Relaxed structures from a DFT study of Cr on Ca's site in CaF2 (Fm-3m)

They can include metastable forms and reference structures, such as a clean host or a free molecule. Learned potentials proposed many of the starting structures, and made any amorphous part.

A periodic cell (Ca19CrF40, charge +3, net moment 1 μB), relaxed in DD-RSH-CAM:
60
Lattice="-2.7192 5.4383 8.1575 8.1575 5.4383 2.7192 -8.1575 5.4383 -2.7192" pbc="T T T"
F -4.3 4.087 -1.336
F -6.452 7.23 -1.053
Ca -2.865 2.897 -0.001
Ca -5.444 5.584 0.066
Ca -2.773 8.02 0.051
F -1.164 9.534 0.915
F 0.988 10.228 1.078
F 1.441 4.354 1.329
F 1.369 7.068 1.338
F -1.355 3.941 1.409
F -4.098 4.14 1.426
F -3.955 9.505 1.366
F -6.833 6.817 1.472
F -4.069 6.796 1.457
F -1.363 6.764 1.476
Ca 2.851 5.475 2.714
Ca -5.431 8.147 2.738
Ca 0.138 2.819 2.779
Ca -2.711 5.398 2.819
Ca -0.007 8.056 2.822
Ca -2.831 10.861 2.771
F 7.458 6.32 3.801
F -1.423 9.499 3.936
F 1.337 9.509 3.929
F -1.399 12.243 3.866
F 1.488 4.122 4.076
F 1.46 6.792 4.064
F 4.265 6.84 4.073
F -6.904 9.507 4.074
F -4.149 9.535 4.092
F -4.168 12.202 4.067
F -1.288 4.079 4.242
F -4.053 6.802 4.211
F -1.31 6.818 4.312
Ca -2.699 13.448 5.316
Ca 0.163 5.434 5.366
Ca 2.711 8.195 5.436
Ca -2.768 8.272 5.37
Ca 0 10.846 5.366
Ca -5.529 10.888 5.435
F 1.358 9.546 6.732
F -1.326 12.203 6.698
F 1.203 6.836 6.801
F -1.379 9.376 6.755
F -4.167 9.476 6.789
F -6.691 12.206 6.821
F 1.375 12.222 6.792
F -4.032 12.306 6.817
F 4.094 9.476 6.89
F -3.97 6.444 7.085
F -1.731 14.919 7.129
F -1.713 6.351 7.34
Ca 2.654 10.877 8.051
Ca 0.075 13.5 8.103
Ca 0.08 8.271 8.249
Ca -2.71 10.905 8.156
F 1.532 9.518 9.519
F 1.465 12.268 9.486
F 4.286 9.73 9.563
Cr 5.28 10.667 10.693

A periodic cell (Ca19CrF40, charge +1, net moment 3 μB), relaxed in DD-RSH-CAM:
60
Lattice="-2.7192 5.4383 8.1575 8.1575 5.4383 2.7192 -8.1575 5.4383 -2.7192" pbc="T T T"
F -7.244 6.653 -1.523
F -4.168 4.077 -1.329
F -4.201 6.812 -1.333
Ca -5.42 5.436 0.022
Ca -2.722 8.156 0.01
Ca -2.76 2.762 0.065
F 1.207 9.647 0.904
F -1.217 9.997 1.201
F 1.429 4.032 1.332
F -1.361 4.266 1.319
F -6.763 6.796 1.263
F -3.99 9.514 1.342
F -4.101 4.11 1.421
F -4.045 6.796 1.38
F 1.399 6.833 1.374
F -1.353 6.976 1.385
Ca -0.051 2.754 2.727
Ca 2.748 5.444 2.71
Ca 0.013 8.121 2.746
Ca -5.409 8.169 2.698
Ca -2.733 10.963 2.73
Ca -2.718 5.455 2.761
F -9.209 9.17 3.791
F -1.384 4.097 3.983
F -1.35 9.494 3.995
F 1.371 9.496 3.951
F 1.41 4.073 4.056
F 1.322 6.781 4.073
F 3.966 6.801 4.056
F -6.671 9.502 4.09
F -4.028 9.52 4.07
F -4.116 12.23 4.087
F -4.078 6.799 4.192
F -1.352 6.807 4.151
F -1.321 12.202 4.164
F 6.506 7.131 4.354
Ca 0.028 5.337 5.413
Ca 2.706 8.131 5.446
Ca -2.723 8.178 5.394
Ca 0.016 10.847 5.386
Cr -10.871 10.869 5.433
Ca -5.45 10.856 5.437
Ca -2.654 13.544 5.42
F 1.399 12.19 6.725
F 1.286 6.786 6.801
F -1.349 9.321 6.756
F -4.103 9.465 6.772
F 1.345 9.503 6.764
F -1.344 12.033 6.827
F -4.133 12.267 6.812
F -1.489 6.302 6.943
F 4.06 9.503 6.88
F -3.912 6.652 7.24
Ca 0.021 8.145 8.133
Ca 2.718 10.862 8.125
Ca 0.057 13.535 8.08
Ca -2.713 10.87 8.151
F 1.495 9.487 9.478
F 1.464 12.222 9.474
F 4.542 9.648 9.667
